Relaxed structures: SnPtTe4

In SnPtTe4, one Sn atom in 4 was replaced by Ga, In or Sb. All runs used one cell of 24 atoms, in which the atoms and the lattice relaxed.

Ga substituting for Sn in SnPtTe4 (P2/m), 1 in 4, relaxed in PBE+D3(BJ):
{"group": "C2/m", "cell": {"a": 10.743, "b": 16.49, "c": 8.945, "beta": 126.49}, "sites": [["Ga", "2a", 0, 0, 0], ["Pt", "8j", 0.2469, 0.1246, 0.4962], ["Sn", "2b", 0, 0.5, 0], ["Sn", "4g", 0, 0.249, 0], ["Te", "4i", 0.0382, 0, 0.3427], ["Te", "4i", 0.0461, 0.5, 0.3596], ["Te", "8j", 0.0429, 0.2514, 0.357], ["Te", "8j", 0.238, 0.1203, 0.1854], ["Te", "8j", 0.2478, 0.3748, 0.1953]]}

Sb substituting for Sn in SnPtTe4 (P2/m), 1 in 4, relaxed in PBE+D3(BJ):
{"group": "C2/m", "cell": {"a": 10.765, "b": 16.54, "c": 9.018, "beta": 126.04}, "sites": [["Pt", "8j", 0.2497, 0.125, 0.5015], ["Sb", "2a", 0, 0, 0], ["Sn", "2b", 0, 0.5, 0], ["Sn", "4g", 0, 0.2492, 0], ["Te", "4i", 0.0426, 0, 0.3605], ["Te", "4i", 0.0449, 0.5, 0.3574], ["Te", "8j", 0.0441, 0.2503, 0.3576], ["Te", "8j", 0.2465, 0.3745, 0.193], ["Te", "8j", 0.2491, 0.1251, 0.1964]]}
